Relaxed structures: YbAu2Si2

Films of YbAu2Si2 with (100) faces were cut to different thicknesses. Each has the bulk's composition, and bare surfaces. The in-plane lattice was held at the bulk's, and all atoms relaxed.

YbAu2Si2 (I4/mmm), relaxed in r2SCAN:
{"group": "I4/mmm", "cell": {"a": 4.286, "c": 10.062}, "sites": [["Au", "4d", 0, 0.5, 0.25], ["Si", "4e", 0, 0, 0.3865], ["Yb", "2a", 0, 0, 0]]}

YbAu2Si2 (I4/mmm), relaxed in PBEsol:
{"group": "I4/mmm", "cell": {"a": 4.252, "c": 10.016}, "sites": [["Au", "4d", 0, 0.5, 0.25], ["Si", "4e", 0, 0, 0.3862], ["Yb", "2a", 0, 0, 0]]}

The (100) surface of YbAu2Si2 (I4/mmm), 4.3 Å film, relaxed in r2SCAN:
10
Lattice="10.0649 0 0 0 4.2849 0 0 0 15.1258" pbc="T T F"
Si 1.214 2.142 6.437
Si 8.851 2.142 6.437
Au 2.451 0 6.531
Au 7.613 0 6.531
Yb 5.032 2.142 6.771
Yb 0 0 8.355
Au 2.581 2.142 8.595
Au 7.484 2.142 8.595
Si 3.819 0 8.689
Si 6.246 0 8.689

The (100) surface of YbAu2Si2 (I4/mmm), 4.3 Å film, relaxed in PBEsol:
10
Lattice="10.0165 0 0 0 4.2515 0 0 0 15.1258" pbc="T T F"
Si 1.216 2.126 6.43
Si 8.801 2.126 6.43
Au 2.456 0 6.53
Au 7.56 0 6.53
Yb 5.008 2.126 6.799
Yb 0 0 8.327
Au 2.552 2.126 8.596
Au 7.464 2.126 8.596
Si 3.793 0 8.696
Si 6.224 0 8.696

The (100) surface of YbAu2Si2 (I4/mmm), 6.4 Å film, relaxed in r2SCAN:
15
Lattice="10.0649 0 0 0 4.2849 0 0 0 17.2515" pbc="T T F"
Si 1.168 2.142 6.279
Si 8.897 2.142 6.279
Au 2.365 0 6.56
Au 7.7 0 6.56
Yb 5.032 2.142 6.731
Yb 0 0 8.626
Si 3.852 0 8.626
Si 6.213 0 8.626
Au 2.428 2.142 8.626
Au 7.637 2.142 8.626
Yb 5.032 2.142 10.521
Au 2.365 0 10.692
Au 7.7 0 10.692
Si 1.168 2.142 10.972
Si 8.897 2.142 10.972

The (100) surface of YbAu2Si2 (I4/mmm), 6.4 Å film, relaxed in PBEsol:
15
Lattice="10.0165 0 0 0 4.2515 0 0 0 17.2515" pbc="T T F"
Si 1.172 2.126 6.287
Si 8.845 2.126 6.287
Au 2.373 0 6.567
Au 7.644 0 6.567
Yb 5.008 2.126 6.75
Yb 0 0 8.626
Si 3.826 0 8.626
Si 6.191 0 8.626
Au 2.394 2.126 8.626
Au 7.622 2.126 8.626
Yb 5.008 2.126 10.502
Au 2.373 0 10.685
Au 7.644 0 10.685
Si 1.172 2.126 10.964
Si 8.845 2.126 10.964

The (100) surface of YbAu2Si2 (I4/mmm), 8.5 Å film, relaxed in r2SCAN:
20
Lattice="10.0649 0 0 0 4.2849 0 0 0 19.3773" pbc="T T F"
Si 1.17 2.142 6.337
Si 8.895 2.142 6.337
Au 2.363 0 6.522
Au 7.702 0 6.522
Yb 5.032 2.142 6.715
Si 3.875 0 8.537
Si 6.19 0 8.537
Yb 0 0 8.672
Au 2.412 2.142 8.652
Au 7.653 2.142 8.652
Au 2.621 0 10.725
Au 7.444 0 10.725
Yb 5.032 2.142 10.705
Si 1.157 2.142 10.84
Si 8.908 2.142 10.84
Yb 0 0 12.662
Au 2.669 2.142 12.855
Au 7.396 2.142 12.855
Si 3.863 0 13.04
Si 6.202 0 13.04

The (100) surface of YbAu2Si2 (I4/mmm), 8.5 Å film, relaxed in PBEsol:
20
Lattice="10.0165 0 0 0 4.2515 0 0 0 19.3773" pbc="T T F"
Si 1.171 2.126 6.357
Si 8.846 2.126 6.357
Au 2.365 0 6.538
Au 7.651 0 6.538
Yb 5.008 2.126 6.741
Si 3.851 0 8.55
Si 6.165 0 8.55
Yb 0 0 8.68
Au 2.407 2.126 8.655
Au 7.61 2.126 8.655
Au 2.602 0 10.723
Au 7.415 0 10.723
Yb 5.008 2.126 10.697
Si 1.157 2.126 10.828
Si 8.86 2.126 10.828
Yb 0 0 12.636
Au 2.643 2.126 12.84
Au 7.373 2.126 12.84
Si 3.838 0 13.02
Si 6.179 0 13.02

The (100) surface of YbAu2Si2 (I4/mmm), 10.6 Å film, relaxed in r2SCAN:
25
Lattice="10.0649 0 0 0 4.2849 0 0 0 21.5031" pbc="T T F"
Si 1.171 2.142 6.311
Si 8.894 2.142 6.311
Au 2.363 0 6.506
Au 7.702 0 6.506
Yb 5.032 2.142 6.677
Si 3.871 0 8.539
Si 6.194 0 8.539
Au 2.459 2.142 8.626
Au 7.606 2.142 8.626
Yb 0 0 8.663
Au 2.606 0 10.752
Au 7.459 0 10.752
Si 1.133 2.142 10.752
Yb 5.032 2.142 10.752
Si 8.932 2.142 10.752
Yb 0 0 12.84
Au 2.459 2.142 12.877
Au 7.606 2.142 12.877
Si 3.871 0 12.964
Si 6.194 0 12.964
Yb 5.032 2.142 14.826
Au 2.363 0 14.997
Au 7.702 0 14.997
Si 1.171 2.142 15.192
Si 8.894 2.142 15.192

The (100) surface of YbAu2Si2 (I4/mmm), 10.6 Å film, relaxed in PBEsol:
25
Lattice="10.0165 0 0 0 4.2515 0 0 0 21.5031" pbc="T T F"
Si 1.172 2.126 6.335
Si 8.844 2.126 6.335
Au 2.366 0 6.53
Au 7.65 0 6.53
Yb 5.008 2.126 6.711
Si 3.848 0 8.559
Si 6.169 0 8.559
Au 2.441 2.126 8.632
Au 7.576 2.126 8.632
Yb 0 0 8.681
Au 2.587 0 10.752
Au 7.429 0 10.752
Si 1.133 2.126 10.752
Yb 5.008 2.126 10.752
Si 8.884 2.126 10.752
Yb 0 0 12.822
Si 3.848 0 12.944
Si 6.169 0 12.944
Au 2.441 2.126 12.871
Au 7.576 2.126 12.871
Yb 5.008 2.126 14.792
Au 2.366 0 14.974
Au 7.65 0 14.974
Si 1.172 2.126 15.168
Si 8.844 2.126 15.168
